Relaxed structures: SnSi4C

Biaxial strain was applied to SnSi4C in the (0001) plane. Positive strain is tensile. Indices refer to the conventional cell of the ordered crystal (P3m1). The atoms and the rest of the lattice relaxed, so that the only stress is the imposed one.

SnSi4C (P3m1), unstable to distortion according to a learned potential, relaxed in r2SCAN+rVV10 (VASP):
{"group": "P3m1", "cell": {"a": 3.404, "c": 21.627}, "sites": [["C", "1a", 0, 0, 0.7025], ["C", "1b", "1/3", "2/3", 0.4326], ["Si", "1a", 0, 0, 0.0456], ["Si", "1a", 0, 0, 0.614], ["Si", "1b", "1/3", "2/3", 0.7281], ["Si", "1b", "1/3", "2/3", 0.8364], ["Si", "1c", "2/3", "1/3", 0.4544], ["Si", "1c", "2/3", "1/3", 0.564], ["Si", "1c", "2/3", "1/3", 0.8859], ["Si", "1c", "2/3", "1/3", 0.993], ["Sn", "1a", 0, 0, 0.1684], ["Sn", "1b", "1/3", "2/3", 0.325]]}

SnSi4C (P3m1), unstable to distortion according to a learned potential, relaxed in rev-vdW-DF2 (VASP):
{"group": "P3m1", "cell": {"a": 3.408, "c": 21.733}, "sites": [["C", "1a", 0, 0, 0.7022], ["C", "1b", "1/3", "2/3", 0.432], ["Si", "1a", 0, 0, 0.0471], ["Si", "1a", 0, 0, 0.6139], ["Si", "1b", "1/3", "2/3", 0.7277], ["Si", "1b", "1/3", "2/3", 0.8361], ["Si", "1c", "2/3", "1/3", 0.4536], ["Si", "1c", "2/3", "1/3", 0.5632], ["Si", "1c", "2/3", "1/3", 0.8863], ["Si", "1c", "2/3", "1/3", 0.9935], ["Sn", "1a", 0, 0, 0.1704], ["Sn", "1b", "1/3", "2/3", 0.324]]}

SnSi4C (P3m1), -1% biaxial strain in the (0001) plane, relaxed in r2SCAN+rVV10 (VASP):
{"group": "P3m1", "cell": {"a": 3.37, "c": 21.713}, "sites": [["C", "1a", 0, 0, 0.7024], ["C", "1b", "1/3", "2/3", 0.4323], ["Si", "1a", 0, 0, 0.0467], ["Si", "1a", 0, 0, 0.6144], ["Si", "1b", "1/3", "2/3", 0.7279], ["Si", "1b", "1/3", "2/3", 0.8358], ["Si", "1c", "2/3", "1/3", 0.4539], ["Si", "1c", "2/3", "1/3", 0.5632], ["Si", "1c", "2/3", "1/3", 0.8864], ["Si", "1c", "2/3", "1/3", 0.9931], ["Sn", "1a", 0, 0, 0.169], ["Sn", "1b", "1/3", "2/3", 0.3249]]}

SnSi4C (P3m1), -1% biaxial strain in the (0001) plane, relaxed in rev-vdW-DF2 (VASP):
{"group": "P3m1", "cell": {"a": 3.374, "c": 21.812}, "sites": [["C", "1a", 0, 0, 0.7022], ["C", "1b", "1/3", "2/3", 0.4315], ["Si", "1a", 0, 0, 0.0482], ["Si", "1a", 0, 0, 0.6144], ["Si", "1b", "1/3", "2/3", 0.7279], ["Si", "1b", "1/3", "2/3", 0.8358], ["Si", "1c", "2/3", "1/3", 0.4528], ["Si", "1c", "2/3", "1/3", 0.5623], ["Si", "1c", "2/3", "1/3", 0.887], ["Si", "1c", "2/3", "1/3", 0.9936], ["Sn", "1a", 0, 0, 0.1709], ["Sn", "1b", "1/3", "2/3", 0.3236]]}

SnSi4C (P3m1), -2% biaxial strain in the (0001) plane, relaxed in r2SCAN+rVV10 (VASP):
{"group": "P3m1", "cell": {"a": 3.336, "c": 21.795}, "sites": [["C", "1a", 0, 0, 0.7024], ["C", "1b", "1/3", "2/3", 0.4317], ["Si", "1a", 0, 0, 0.0478], ["Si", "1a", 0, 0, 0.615], ["Si", "1b", "1/3", "2/3", 0.7281], ["Si", "1b", "1/3", "2/3", 0.8356], ["Si", "1c", "2/3", "1/3", 0.4531], ["Si", "1c", "2/3", "1/3", 0.5623], ["Si", "1c", "2/3", "1/3", 0.8871], ["Si", "1c", "2/3", "1/3", 0.9931], ["Sn", "1a", 0, 0, 0.1694], ["Sn", "1b", "1/3", "2/3", 0.3244]]}

SnSi4C (P3m1), -2% biaxial strain in the (0001) plane, relaxed in rev-vdW-DF2 (VASP):
{"group": "P3m1", "cell": {"a": 3.34, "c": 21.902}, "sites": [["C", "1a", 0, 0, 0.7023], ["C", "1b", "1/3", "2/3", 0.4309], ["Si", "1a", 0, 0, 0.0491], ["Si", "1a", 0, 0, 0.6151], ["Si", "1b", "1/3", "2/3", 0.7283], ["Si", "1b", "1/3", "2/3", 0.8356], ["Si", "1c", "2/3", "1/3", 0.452], ["Si", "1c", "2/3", "1/3", 0.5614], ["Si", "1c", "2/3", "1/3", 0.8877], ["Si", "1c", "2/3", "1/3", 0.9937], ["Sn", "1a", 0, 0, 0.171], ["Sn", "1b", "1/3", "2/3", 0.3231]]}

SnSi4C (P3m1), -3% biaxial strain in the (0001) plane, relaxed in r2SCAN+rVV10 (VASP):
{"group": "P3m1", "cell": {"a": 3.302, "c": 21.879}, "sites": [["C", "1a", 0, 0, 0.7024], ["C", "1b", "1/3", "2/3", 0.4311], ["Si", "1a", 0, 0, 0.0487], ["Si", "1a", 0, 0, 0.6156], ["Si", "1b", "1/3", "2/3", 0.7285], ["Si", "1b", "1/3", "2/3", 0.8354], ["Si", "1c", "2/3", "1/3", 0.4522], ["Si", "1c", "2/3", "1/3", 0.5614], ["Si", "1c", "2/3", "1/3", 0.8878], ["Si", "1c", "2/3", "1/3", 0.9934], ["Sn", "1a", 0, 0, 0.1696], ["Sn", "1b", "1/3", "2/3", 0.324]]}

SnSi4C (P3m1), -3% biaxial strain in the (0001) plane, relaxed in rev-vdW-DF2 (VASP):
{"group": "P3m1", "cell": {"a": 3.306, "c": 22.088}, "sites": [["C", "1a", 0, 0, 0.7016], ["C", "1b", "1/3", "2/3", 0.4301], ["Si", "1a", 0, 0, 0.0515], ["Si", "1a", 0, 0, 0.6152], ["Si", "1b", "1/3", "2/3", 0.7275], ["Si", "1b", "1/3", "2/3", 0.8342], ["Si", "1c", "2/3", "1/3", 0.4508], ["Si", "1c", "2/3", "1/3", 0.5598], ["Si", "1c", "2/3", "1/3", 0.8892], ["Si", "1c", "2/3", "1/3", 0.9945], ["Sn", "1a", 0, 0, 0.1728], ["Sn", "1b", "1/3", "2/3", 0.3229]]}

SnSi4C (P3m1), -3% biaxial strain in the (0001) plane, other dimensions held, relaxed in r2SCAN+rVV10 (VASP):
{"group": "P3m1", "cell": {"a": 3.302, "c": 21.628}, "sites": [["C", "1a", 0, 0, 0.7023], ["C", "1b", "1/3", "2/3", 0.4296], ["Si", "1a", 0, 0, 0.0504], ["Si", "1a", 0, 0, 0.6147], ["Si", "1b", "1/3", "2/3", 0.7283], ["Si", "1b", "1/3", "2/3", 0.836], ["Si", "1c", "2/3", "1/3", 0.4509], ["Si", "1c", "2/3", "1/3", 0.5605], ["Si", "1c", "2/3", "1/3", 0.8886], ["Si", "1c", "2/3", "1/3", 0.9948], ["Sn", "1a", 0, 0, 0.172], ["Sn", "1b", "1/3", "2/3", 0.3219]]}

SnSi4C (P3m1), -3% biaxial strain in the (0001) plane, other dimensions held, relaxed in rev-vdW-DF2 (VASP):
{"group": "P3m1", "cell": {"a": 3.306, "c": 21.73}, "sites": [["C", "1a", 0, 0, 0.702], ["C", "1b", "1/3", "2/3", 0.4286], ["Si", "1a", 0, 0, 0.0524], ["Si", "1a", 0, 0, 0.6145], ["Si", "1b", "1/3", "2/3", 0.728], ["Si", "1b", "1/3", "2/3", 0.8355], ["Si", "1c", "2/3", "1/3", 0.4496], ["Si", "1c", "2/3", "1/3", 0.5592], ["Si", "1c", "2/3", "1/3", 0.8896], ["Si", "1c", "2/3", "1/3", 0.9957], ["Sn", "1a", 0, 0, 0.1744], ["Sn", "1b", "1/3", "2/3", 0.3206]]}
